Relaxed structures: AlOCl

In AlOCl, every Cl atom was replaced by F or I. Each began in the structure of AlOCl, and the atoms and the lattice relaxed within its symmetry.

AlOCl (Pmmn), relaxed in optB88-vdW (SIESTA):
{"group": "Pmmn", "origin": 2, "cell": {"a": 3.201, "b": 3.652, "c": 7.773}, "sites": [["Al", "2b", 0.25, 0.75, 0.8899], ["Cl", "2a", 0.25, 0.25, 0.3274], ["O", "2a", 0.25, 0.25, 0.9491]]}

AlOF (Pmmn), relaxed in PBE+D3(BJ) (VASP):
{"group": "Pmmn", "origin": 2, "cell": {"a": 2.863, "b": 3.661, "c": 5.804}, "sites": [["Al", "2b", 0.25, 0.75, 0.8544], ["F", "2a", 0.25, 0.25, 0.3466], ["O", "2a", 0.25, 0.25, 0.914]]}

AlOI (Pmmn), relaxed in PBE+D3(BJ) (VASP):
{"group": "Pmmn", "origin": 2, "cell": {"a": 3.503, "b": 3.648, "c": 8.943}, "sites": [["Al", "2b", 0.25, 0.75, 0.9101], ["I", "2a", 0.25, 0.25, 0.318], ["O", "2a", 0.25, 0.25, 0.9657]]}

AlOI (Pmmn), relaxed in optB88-vdW (SIESTA):
{"group": "Pmmn", "origin": 2, "cell": {"a": 3.569, "b": 3.683, "c": 9.128}, "sites": [["Al", "2b", 0.25, 0.75, 0.9089], ["I", "2a", 0.25, 0.25, 0.3163], ["O", "2a", 0.25, 0.25, 0.9664]]}
